Computed properties of Hf3AgGa2 (P4/mmm)

This crystal was modelled from Sc3ZnGa2 (P4/mmm) by replacing Zn by Ag, then replacing Sc by Hf.

The DFT code relaxed the cell in r2SCAN, with the DFT code's soft PAW datasets, plane waves to 500 eV, Gaussian smearing of 0.1 eV. A copy was also relaxed with the hybrid HSE06, PBEsol and the machine-learned potential PET-OMat-S.

Computing times, on virtual CPUs of a shared Intel Xeon server
Method | k-points | One run
r2SCAN | 12×12×4 | 2 min on 1 CPU
PBEsol | 12×12×4 | 86 s on 1 CPU
r2SCAN+D3(BJ) | 12×12×4 | 82 s on 1 CPU
HSE06 | 10×10×3 | 61 s on 6 CPUs
PET-OMat-S | n/a | under 1 s on 1 CPU
One run is the wall time to compute the 6-atom cell from scratch, at fixed geometry with those k-points, plus any analysis of its bands, orbitals and charges, which differs between methods.

The cell's proportions changed by 33% as it relaxed. HSE06 tends to make a metal's bands too wide and its moments too large, so a GGA is often nearer to measurement. The density of states is a broadened average over interpolated bands, and can be 20% or more from the value at the Fermi level itself.

The crystal is tetragonal (P4/mmm). Its primitive cell in extended XYZ format, in Å:
6
Lattice="3.0089 0 0 0 3.0089 0 0 0 12.1756" pbc="T T T"
Hf 0 0 0
Hf 0 0 3.969
Hf 0 0 8.207
Ag 1.504 1.504 6.088
Ga 1.504 1.504 2.011
Ga 1.504 1.504 10.165

At 0 K, r2SCAN finds no imaginary vibration at the zone centre.

Property | Method and value
Formation energy (eV/atom) | r2SCAN gives −0.284, HSE06 gives −0.257, PBEsol gives −0.318, PET-OMat-S gives −0.268
Volume per atom (Å³) | r2SCAN gives 18.37, HSE06 gives 18.65, PBEsol gives 17.95, PET-OMat-S gives 18.71
Bulk modulus (GPa) | PBEsol gives 124, PET-OMat-S gives 109
Density of states at E_F (states/eV per atom) | r2SCAN gives 0.67, HSE06 gives 0.56, PBEsol gives 0.69
Shear modulus (GPa) | PBEsol gives 56, PET-OMat-S gives 38
Debye temperature from elasticity (K) | PBEsol gives 274, PET-OMat-S gives 229
Highest phonon at Γ (cm⁻¹) | r2SCAN gives 204, HSE06 gives 200, PBEsol gives 205, PET-OMat-S gives 194

It has no band gap in r2SCAN, and the states at the Fermi level are mainly Hf d. It has none in HSE06 either.